Relaxed structures: Y2PtGa2

Films of Y2PtGa2 with (010) faces were cut to different thicknesses. Each has the bulk's composition, and bare surfaces. Indices refer to the conventional cell of the ordered crystal (C2/m). The in-plane lattice was held at the bulk's, and all atoms relaxed.

Y2PtGa2 (C2/m), relaxed in PBEsol:
{"group": "C2/m", "cell": {"a": 10.534, "b": 4.257, "c": 10.385, "beta": 116.85}, "sites": [["Ga", "4i", 0.0254, 0.5, 0.8892], ["Ga", "4i", 0.1437, 0.5, 0.5514], ["Pt", "4i", 0.2238, 0.5, 0.3375], ["Y", "4i", 0.0068, 0, 0.3281], ["Y", "4i", 0.1888, 0, 0.1181]]}

Y2PtGa2 (C2/m), relaxed in r2SCAN+D3(BJ):
{"group": "C2/m", "cell": {"a": 10.551, "b": 4.286, "c": 10.427, "beta": 116.94}, "sites": [["Ga", "4i", 0.0245, 0.5, 0.8893], ["Ga", "4i", 0.1443, 0.5, 0.5523], ["Pt", "4i", 0.2254, 0.5, 0.3378], ["Y", "4i", 0.0082, 0, 0.3283], ["Y", "4i", 0.1881, 0, 0.1167]]}

The (010) surface of Y2PtGa2 (C2/m), 4.3 Å film, relaxed in r2SCAN:
20
Lattice="10.4842 -0.0032 0 -4.8078 9.4618 0 0 0 15.129" pbc="T T F"
Ga 4.902 1.339 6.057
Ga 0.774 8.12 6.057
Y 7.751 2.543 6.548
Y 4.534 4.555 6.486
Y 1.143 4.903 6.486
Y -2.074 6.916 6.548
Pt 2.531 2.393 6.838
Pt 3.145 7.066 6.838
Ga 9.247 0.055 6.936
Ga -3.571 9.404 6.936
Ga -1.167 4.673 8.193
Ga 6.843 4.786 8.193
Pt 5.549 2.335 8.291
Pt 0.127 7.124 8.291
Y 3.547 0.172 8.643
Y 0.33 2.185 8.581
Y 5.347 7.274 8.581
Y 2.13 9.286 8.643
Ga 3.178 3.389 9.072
Ga 2.498 6.07 9.072

The (010) surface of Y2PtGa2 (C2/m), 4.3 Å film, relaxed in PBEsol:
20
Lattice="10.385 0.0011 0 -4.7585 9.3971 0 0 0 15.129" pbc="T T F"
Ga 4.899 1.355 6.079
Ga 0.728 8.043 6.079
Y 7.702 2.604 6.612
Y 4.509 4.524 6.555
Y 1.118 4.874 6.555
Y -2.076 6.794 6.612
Ga 9.127 0.037 6.745
Ga -3.501 9.361 6.745
Pt 2.488 2.351 6.788
Pt 3.138 7.047 6.788
Pt 5.517 2.348 8.341
Pt 0.109 7.05 8.341
Ga -1.121 4.663 8.384
Ga 6.748 4.735 8.384
Y 0.303 2.095 8.517
Y 5.323 7.303 8.517
Y 3.497 0.175 8.574
Y 2.129 9.223 8.574
Ga 3.107 3.345 9.05
Ga 2.52 6.054 9.05

The (010) surface of Y2PtGa2 (C2/m), 4.3 Å film, relaxed in r2SCAN+D3(BJ):
20
Lattice="10.4222 -0.0015 0 -4.7779 9.4092 0 0 0 15.129" pbc="T T F"
Ga 4.889 1.335 6.075
Ga 0.755 8.073 6.075
Y 7.715 2.551 6.543
Y 4.517 4.533 6.487
Y 1.127 4.875 6.487
Y -2.071 6.857 6.543
Pt 2.502 2.365 6.808
Pt 3.142 7.043 6.808
Ga 9.186 0.046 6.882
Ga -3.542 9.362 6.882
Ga -1.153 4.657 8.247
Ga 6.797 4.751 8.247
Pt 5.531 2.338 8.321
Pt 0.113 7.07 8.321
Y 3.516 0.17 8.642
Y 0.318 2.153 8.586
Y 5.326 7.255 8.586
Y 2.128 9.237 8.642
Ga 3.144 3.368 9.054
Ga 2.5 6.039 9.054

The (010) surface of Y2PtGa2 (C2/m), 6.4 Å film, relaxed in r2SCAN:
30
Lattice="10.4842 -0.0032 0 -4.8078 9.4618 0 0 0 17.2579" pbc="T T F"
Ga 5.015 1.434 6.276
Ga 0.662 8.025 6.276
Ga 9.23 0.028 6.444
Ga -3.554 9.43 6.444
Y 4.616 4.668 6.522
Y 1.06 4.791 6.522
Pt 2.522 2.115 6.585
Pt 3.154 7.343 6.585
Y 7.767 2.773 6.765
Y -2.09 6.686 6.765
Y 3.489 0.177 8.629
Y 0.286 1.806 8.629
Pt 5.638 2.551 8.629
Ga 2.986 3.426 8.629
Ga -1.08 4.484 8.629
Ga 6.757 4.975 8.629
Ga 2.691 6.033 8.629
Pt 0.039 6.907 8.629
Y 5.391 7.653 8.629
Y 2.187 9.282 8.629
Y 7.767 2.773 10.493
Y -2.09 6.686 10.493
Pt 2.522 2.115 10.673
Y 4.616 4.668 10.736
Y 1.06 4.791 10.736
Pt 3.154 7.343 10.673
Ga 9.23 0.028 10.814
Ga -3.554 9.43 10.814
Ga 5.015 1.434 10.982
Ga 0.662 8.025 10.982

The (010) surface of Y2PtGa2 (C2/m), 6.4 Å film, relaxed in PBEsol:
30
Lattice="10.385 0.0011 0 -4.7585 9.3971 0 0 0 17.2579" pbc="T T F"
Ga 4.977 1.408 6.288
Ga 0.649 7.99 6.288
Ga 9.123 0.048 6.476
Y 1.066 4.729 6.537
Y 4.561 4.669 6.537
Ga -3.497 9.35 6.476
Pt 2.507 2.106 6.586
Pt 3.12 7.293 6.586
Y 7.685 2.768 6.8
Y -2.058 6.63 6.8
Y 3.454 0.17 8.629
Y 0.288 1.8 8.629
Pt 5.562 2.541 8.629
Ga 2.952 3.411 8.629
Ga -1.05 4.449 8.629
Ga 6.676 4.949 8.629
Ga 2.674 5.987 8.629
Pt 0.064 6.857 8.629
Y 5.339 7.598 8.629
Y 2.173 9.228 8.629
Y 7.685 2.768 10.458
Y -2.058 6.63 10.458
Pt 2.507 2.106 10.672
Y 1.066 4.729 10.721
Y 4.561 4.669 10.721
Pt 3.12 7.293 10.672
Ga 9.123 0.048 10.782
Ga -3.497 9.35 10.782
Ga 4.977 1.408 10.97
Ga 0.649 7.99 10.97

The (010) surface of Y2PtGa2 (C2/m), 6.4 Å film, relaxed in r2SCAN+D3(BJ):
30
Lattice="10.4222 -0.0015 0 -4.7779 9.4092 0 0 0 17.2579" pbc="T T F"
Ga 4.992 1.419 6.269
Ga 0.652 7.989 6.269
Ga 9.172 0.02 6.436
Ga -3.528 9.388 6.436
Y 4.595 4.637 6.498
Y 1.05 4.771 6.498
Pt 2.505 2.128 6.58
Pt 3.139 7.279 6.58
Y 7.731 2.758 6.755
Y -2.087 6.649 6.755
Y 3.469 0.171 8.629
Y 0.288 1.799 8.629
Pt 5.607 2.529 8.629
Ga 2.986 3.417 8.629
Ga -1.071 4.466 8.629
Ga 6.716 4.942 8.629
Ga 2.659 5.991 8.629
Pt 0.037 6.879 8.629
Y 5.356 7.609 8.629
Y 2.175 9.236 8.629
Y 7.731 2.758 10.503
Y -2.087 6.649 10.503
Pt 2.505 2.128 10.678
Pt 3.139 7.279 10.678
Ga 9.172 0.02 10.822
Y 4.595 4.637 10.76
Y 1.05 4.771 10.76
Ga -3.528 9.388 10.822
Ga 4.992 1.419 10.989
Ga 0.652 7.989 10.989

The (010) surface of Y2PtGa2 (C2/m), 8.5 Å film, relaxed in r2SCAN (doubtful: the cells may differ in a second way, such as a distortion that only some of them made, so their differences needn't come from the stated change):
40
Lattice="10.4842 -0.0032 0 -4.8078 9.4618 0 0 0 19.3869" pbc="T T F"
Ga 4.711 1.97 6.263
Ga 0.965 7.489 6.263
Pt 2.279 1.935 6.536
Y 1.018 4.527 6.497
Y 4.658 4.931 6.497
Pt 3.398 7.523 6.536
Ga 9.28 0.304 6.653
Y 7.628 2.818 6.703
Y -1.951 6.641 6.703
Ga -3.603 9.154 6.653
Ga 2.998 3.375 8.511
Ga -1.089 4.494 8.527
Ga 6.765 4.964 8.527
Ga 2.678 6.084 8.511
Y 3.465 0.165 8.639
Pt 5.597 2.519 8.644
Pt 0.079 6.94 8.644
Y 2.211 9.294 8.639
Y 0.294 1.826 8.752
Y 5.382 7.633 8.752
Y 7.786 2.902 10.635
Y -2.11 6.557 10.635
Pt 2.483 2.209 10.743
Y 4.615 4.563 10.748
Y 1.061 4.896 10.748
Pt 3.194 7.25 10.743
Ga 9.169 0.233 10.86
Ga 5.082 1.353 10.875
Ga 0.594 8.106 10.875
Ga -3.493 9.225 10.86
Y 0.453 1.91 12.684
Ga -1.2 4.423 12.734
Ga 6.876 5.035 12.734
Y 5.224 7.548 12.684
Y 7.062 0.2 12.89
Pt 5.802 2.793 12.851
Pt -0.125 6.666 12.851
Y -1.386 9.258 12.89
Ga 3.369 2.758 13.124
Ga 2.307 6.701 13.124

The (010) surface of Y2PtGa2 (C2/m), 8.5 Å film, relaxed in PBEsol (doubtful: the cells may differ in a second way, such as a distortion that only some of them made, so their differences needn't come from the stated change):
40
Lattice="10.385 0.0011 0 -4.7585 9.3971 0 0 0 19.3869" pbc="T T F"
Ga 4.702 1.893 6.289
Ga 0.924 7.505 6.289
Y 1.009 4.527 6.529
Y 4.617 4.871 6.529
Pt 2.259 1.939 6.558
Pt 3.367 7.459 6.558
Ga 9.181 0.312 6.677
Y 7.574 2.826 6.742
Y -1.948 6.572 6.742
Ga -3.555 9.087 6.677
Ga 2.968 3.362 8.531
Ga 2.658 6.036 8.531
Y 3.434 0.149 8.635
Ga -1.07 4.462 8.571
Ga 6.697 4.936 8.571
Y 2.192 9.249 8.635
Y 0.295 1.824 8.745
Pt 5.543 2.527 8.654
Pt 0.083 6.872 8.654
Y 5.332 7.574 8.745
Y 7.711 2.876 10.642
Y -2.085 6.522 10.642
Pt 2.463 2.173 10.733
Pt 3.164 7.225 10.733
Ga 9.076 0.238 10.816
Y 4.571 4.551 10.752
Y 1.055 4.848 10.752
Ga -3.449 9.16 10.816
Ga 5.038 1.338 10.856
Ga 0.589 8.06 10.856
Y 0.431 1.873 12.645
Y 5.195 7.525 12.645
Ga -1.175 4.388 12.71
Ga 6.802 5.01 12.71
Pt 5.746 2.761 12.829
Pt -0.12 6.638 12.829
Y 6.996 0.173 12.858
Y -1.37 9.225 12.858
Ga 3.304 2.806 13.098
Ga 2.323 6.592 13.098

The (010) surface of Y2PtGa2 (C2/m), 8.5 Å film, relaxed in r2SCAN+D3(BJ) (doubtful: the cells may differ in a second way, such as a distortion that only some of them made, so their differences needn't come from the stated change):
40
Lattice="10.4222 -0.0015 0 -4.7779 9.4092 0 0 0 19.3869" pbc="T T F"
Ga 4.715 1.914 6.264
Ga 0.929 7.494 6.264
Pt 2.279 1.941 6.533
Y 1.013 4.524 6.493
Y 4.631 4.883 6.493
Pt 3.365 7.467 6.533
Ga 9.222 0.296 6.644
Ga -3.578 9.112 6.644
Y 7.598 2.807 6.694
Y -1.954 6.6 6.694
Ga 2.978 3.361 8.518
Ga -1.081 4.472 8.532
Ga 6.726 4.936 8.532
Ga 2.666 6.046 8.518
Y 3.441 0.157 8.635
Pt 5.568 2.507 8.646
Pt 0.076 6.9 8.646
Y 2.203 9.251 8.635
Y 0.288 1.814 8.748
Y 5.357 7.593 8.748
Y 7.746 2.889 10.639
Y -2.101 6.519 10.639
Pt 2.465 2.196 10.741
Pt 3.179 7.212 10.741
Y 4.592 4.546 10.752
Y 1.052 4.861 10.752
Ga 9.115 0.232 10.855
Ga 5.055 1.342 10.869
Ga 0.589 8.066 10.869
Ga -3.47 9.176 10.855
Y 0.435 1.896 12.693
Ga -1.189 4.407 12.743
Ga 6.833 5.001 12.743
Y 5.209 7.512 12.693
Y 7.02 0.179 12.894
Pt 5.754 2.762 12.853
Pt -0.11 6.646 12.853
Y -1.376 9.229 12.894
Ga 3.318 2.789 13.123
Ga 2.326 6.618 13.123
